Relaxed structures: LaYTa2O8

In LaYTa2O8, every Y atom was replaced by Sc or Lu. Each began in the structure of LaYTa2O8, and the atoms and the lattice relaxed within its symmetry.

LaScTa2O8 (C2), held on the lattice of LaYTa2O8, relaxed in PBE (VASP):
{"group": "C2", "cell": {"a": 7.154, "b": 11.315, "c": 5.146, "beta": 129.94}, "sites": [["La", "2b", 0, 0.6312, 0.5], ["O", "4c", 0.1365, 0.2108, 0.3848], ["O", "4c", 0.1736, 0.8008, 0.9316], ["O", "4c", 0.2306, 0.0333, 0.9569], ["O", "4c", 0.2334, 0.9658, 0.4717], ["Sc", "2a", 0, 0.3461, 0], ["Ta", "2a", 0, 0.9046, 0], ["Ta", "2b", 0, 0.0968, 0.5]]}
